Relaxed structures: KNbO3

In KNbO3 at 2 GPa, every Nb atom was replaced by P, Sb or Bi. Each began in the structure of KNbO3, and the atoms and the lattice relaxed at 2 GPa within its symmetry.

KPO3 (R3m), at 2 GPa, relaxed in PBEsol:
{"group": "R3m", "cell": {"a": 5.677, "c": 8.127}, "sites": [["K", "3a", 0, 0, 0.446], ["O", "9b", 0.0308, 0.5154, 0.5384], ["P", "3a", 0, 0, 0.8816]]}

KSbO3 (Pm-3m), at 2 GPa, relaxed in PBEsol:
{"group": "Pm-3m", "cell": {"a": 3.962}, "sites": [["K", "1b", 0.5, 0.5, 0.5], ["O", "3d", 0, 0, 0.5], ["Sb", "1a", 0, 0, 0]]}

KBiO3 (Pm-3m), at 2 GPa, relaxed in PBEsol:
{"group": "Pm-3m", "cell": {"a": 4.184}, "sites": [["Bi", "1a", 0, 0, 0], ["K", "1b", 0.5, 0.5, 0.5], ["O", "3d", 0, 0, 0.5]]}
